Relaxed structures: Nb6MoRu

Shear strain was applied to Nb6MoRu between [110] and [001]. The strain is the decrease of the right angle between them, in hundredths of a radian. Indices refer to the conventional cell of the ordered crystal (I4/mmm). On the tetragonal axes of the simpler crystal in which Mo and Ru aren't told apart, [001] is of the type <001> and [110] is of the type <100>. Only the atoms relaxed in the strained cells.

Nb6MoRu (I4/mmm), relaxed in PBEsol (VASP):
{"group": "I4/mmm", "cell": {"a": 4.532, "c": 12.925}, "sites": [["Mo", "2a", 0, 0, 0], ["Nb", "4e", 0, 0, 0.2485], ["Nb", "8g", 0, 0.5, 0.1217], ["Ru", "2b", 0, 0, 0.5]]}

Nb6MoRu (I4/mmm), +1.2% shear strain between [110] and [001], relaxed in r2SCAN (VASP):
{"group": "C2/m", "cell": {"a": 6.459, "b": 6.459, "c": 7.25, "beta": 115.76}, "sites": [["Mo", "2a", 0, 0, 0], ["Nb", "4i", 0.2483, 0, 0.4964], ["Nb", "8j", 0.1287, 0.25, 0.7574], ["Ru", "2b", 0, 0.5, 0]]}

Nb6MoRu (I4/mmm), +1.2% shear strain between [110] and [001], relaxed in PBEsol (VASP):
{"group": "C2/m", "cell": {"a": 6.409, "b": 6.409, "c": 7.178, "beta": 115.83}, "sites": [["Mo", "2a", 0, 0, 0], ["Nb", "4i", 0.2485, 0, 0.497], ["Nb", "8j", 0.1283, 0.25, 0.7565], ["Ru", "2b", 0, 0.5, 0]]}

Nb6MoRu (I4/mmm), +2.4% shear strain between [110] and [001], relaxed in r2SCAN (VASP):
{"group": "C2/m", "cell": {"a": 6.459, "b": 6.459, "c": 7.216, "beta": 115.21}, "sites": [["Mo", "2a", 0, 0, 0], ["Nb", "4i", 0.2484, 0, 0.4964], ["Nb", "8j", 0.1286, 0.25, 0.7574], ["Ru", "2b", 0, 0.5, 0]]}

Nb6MoRu (I4/mmm), +2.4% shear strain between [110] and [001], relaxed in PBEsol (VASP):
{"group": "C2/m", "cell": {"a": 6.41, "b": 6.409, "c": 7.144, "beta": 115.27}, "sites": [["Mo", "2a", 0, 0, 0], ["Nb", "4i", 0.2486, 0, 0.497], ["Nb", "8j", 0.1283, 0.25, 0.7566], ["Ru", "2b", 0, 0.5, 0]]}

Nb6MoRu (I4/mmm), +3.6% shear strain between [110] and [001], relaxed in r2SCAN (VASP):
{"group": "C2/m", "cell": {"a": 6.46, "b": 6.459, "c": 7.181, "beta": 114.65}, "sites": [["Mo", "2a", 0, 0, 0], ["Nb", "4i", 0.2484, 0, 0.4964], ["Nb", "8j", 0.1286, 0.25, 0.7574], ["Ru", "2b", 0, 0.5, 0]]}

Nb6MoRu (I4/mmm), +3.6% shear strain between [110] and [001], relaxed in PBEsol (VASP):
{"group": "C2/m", "cell": {"a": 6.41, "b": 6.409, "c": 7.11, "beta": 114.71}, "sites": [["Mo", "2a", 0, 0, 0], ["Nb", "4i", 0.2486, 0, 0.497], ["Nb", "8j", 0.1284, 0.25, 0.7566], ["Ru", "2b", 0, 0.5, 0]]}
